Tetragonal MgTi2Zn from first principles

This crystal was built from MgSc2Zn (P4mm) by replacing Sc by Ti.

The DFT code relaxed the cell in r2SCAN, with the DFT code's soft PAW datasets, plane waves to 500 eV, Gaussian smearing of 0.1 eV. A copy was also relaxed with the hybrid HSE06.

Computing times, on virtual CPUs of a shared AMD EPYC server
Method | k-points | One run
r2SCAN | 12×12×5 | 33 s on 1 CPU
r2SCAN+SOC | 12×12×5 | 73 s on 1 CPU
HSE06 | 10×10×4 | 62 s on 2 CPUs
HSEsol+SOC | 10×10×4 | 2.2 min on 8 CPUs
One run is the wall time to compute the 4-atom cell from scratch, at fixed geometry with those k-points, plus any analysis of its bands, orbitals and charges, which differs between methods.

The plasma energy is the unscreened one, from the bands' slopes on the Fermi surface, which was sampled on a fine grid of its own, and not on the k-mesh. It is not the plasmon's energy, which is shifted by transitions between bands. Among metals that have been measured, Drude fits to optical data mostly come within 10% of such values for simple and noble metals. They are up to about 40% lower for transition metals and their compounds, and lower still for strongly correlated ones. The mean over directions is a root mean square. The resistivity is only the part that phonons cause in a perfect, ordered crystal, by the Boltzmann equation with harmonic phonons and no thermal expansion. In tests, half of 74 compounds measured 1.1 to 2 times r2SCAN's value, or 1.2 to 2.1 times PBEsol's, in part from their defects. A quarter measured more, carbides often several times as much, and a few about a third less than was computed. With a mean free path under about 3 nm a real metal's resistivity begins to saturate. That is left out, and may be why PBEsol puts titanium's and vanadium's about 25% high. Vanadium's is 60% high in r2SCAN, which makes its coupling too strong. The mean over directions is the inverse of the mean conductivity, and is near a polycrystal's value. HSE06 tends to make a metal's bands too wide and its moments too large, so a GGA is often nearer to measurement.

The crystal is tetragonal (P4mm). Its primitive cell in extended XYZ format, in Å:
4
Lattice="2.9746 0 0 0 2.9746 0 0 0 7.8096" pbc="T T T"
Mg 0 0 4.361
Ti 0 0 0.153
Ti 1.487 1.487 2.038
Zn 1.487 1.487 6.202

Method | Formation energy (eV/atom) | Volume per atom (Å³) | Resistivity from phonons at 300 K (mean over directions), in μΩ cm | Drude plasma energy (mean over directions), in eV
r2SCAN | −0.077 | 17.28 | 59.1 | 3.63
HSE06 | −0.053 | 17.41 | n/a | n/a

It has no band gap in r2SCAN, and the states at the Fermi level are mainly Ti d. It has none in HSE06 or HSEsol+SOC either. PBEsol in a DFT program disagrees on the resistivity from phonons at 300 K (mean over directions), giving 82.2 μΩ cm.

At 0 K, r2SCAN finds no imaginary vibration in a supercell of 128 atoms.